Relaxed structures: Si2CGe

Biaxial strain was applied to Si2CGe in the (010) plane. Positive strain is tensile. Indices refer to the conventional cell of the ordered crystal (Cm). The atoms and the rest of the lattice relaxed, so that the only stress is the imposed one.

Si2CGe (Cm), -2% biaxial strain in the (010) plane, relaxed in PBEsol (GPAW):
{"group": "Cm", "cell": {"a": 12.347, "b": 3.522, "c": 5.999, "beta": 115.19}, "sites": [["C", "2a", 0.1769, 0.5, 0.3376], ["C", "2a", 0.4466, 0.5, 0.2893], ["Ge", "2a", 0.2013, 0, 0.8693], ["Ge", "2a", 0.4279, 0, 0.7713], ["Si", "2a", 0.0029, 0.5, 0.2045], ["Si", "2a", 0.2264, 0, 0.5028], ["Si", "2a", 0.2703, 0.5, 0.1425], ["Si", "2a", 0.4977, 0.5, 0.6328]]}

Si2CGe (Cm), -1% biaxial strain in the (010) plane, relaxed in PBEsol (GPAW):
{"group": "Cm", "cell": {"a": 12.473, "b": 3.485, "c": 6.06, "beta": 115.19}, "sites": [["C", "2a", 0.1768, 0.5, 0.3386], ["C", "2a", 0.446, 0.5, 0.2882], ["Ge", "2a", 0.1999, 0, 0.8684], ["Ge", "2a", 0.4281, 0, 0.77], ["Si", "2a", 0.0031, 0.5, 0.2019], ["Si", "2a", 0.2278, 0, 0.5082], ["Si", "2a", 0.2699, 0.5, 0.1443], ["Si", "2a", 0.4984, 0.5, 0.6303]]}

Si2CGe (Cm), +1% biaxial strain in the (010) plane, relaxed in PBEsol (GPAW):
{"group": "Cm", "cell": {"a": 12.725, "b": 3.414, "c": 6.182, "beta": 115.19}, "sites": [["C", "2a", 0.1766, 0.5, 0.3392], ["C", "2a", 0.4452, 0.5, 0.2879], ["Ge", "2a", 0.1981, 0, 0.865], ["Ge", "2a", 0.428, 0, 0.7693], ["Si", "2a", 0.0031, 0.5, 0.1997], ["Si", "2a", 0.2298, 0, 0.5141], ["Si", "2a", 0.2695, 0.5, 0.1479], ["Si", "2a", 0.4998, 0.5, 0.6269]]}

Si2CGe (Cm), +2% biaxial strain in the (010) plane, relaxed in PBEsol (GPAW):
{"group": "Cm", "cell": {"a": 12.851, "b": 3.385, "c": 6.243, "beta": 115.19}, "sites": [["C", "2a", 0.055, 0, 0.7119], ["C", "2a", 0.3233, 0, 0.6605], ["Ge", "2a", 0.0721, 0.5, 0.2306], ["Ge", "2a", 0.3028, 0.5, 0.1367], ["Si", "2a", 0, 0, 0.3746], ["Si", "2a", 0.2306, 0, 0.851], ["Si", "2a", 0.2694, 0.5, 0.484], ["Si", "2a", 0.4968, 0, 0.8006]]}

Si2CGe (Cm), +2% biaxial strain in the (010) plane, other dimensions held, relaxed in PBEsol (GPAW):
{"group": "Cm", "cell": {"a": 12.851, "b": 3.45, "c": 6.243, "beta": 115.19}, "sites": [["C", "2a", 0.1775, 0.5, 0.3405], ["C", "2a", 0.4454, 0.5, 0.2881], ["Ge", "2a", 0.197, 0, 0.8651], ["Ge", "2a", 0.4283, 0, 0.768], ["Si", "2a", 0.0037, 0.5, 0.1996], ["Si", "2a", 0.2303, 0, 0.5167], ["Si", "2a", 0.2689, 0.5, 0.146], ["Si", "2a", 0.499, 0.5, 0.626]]}
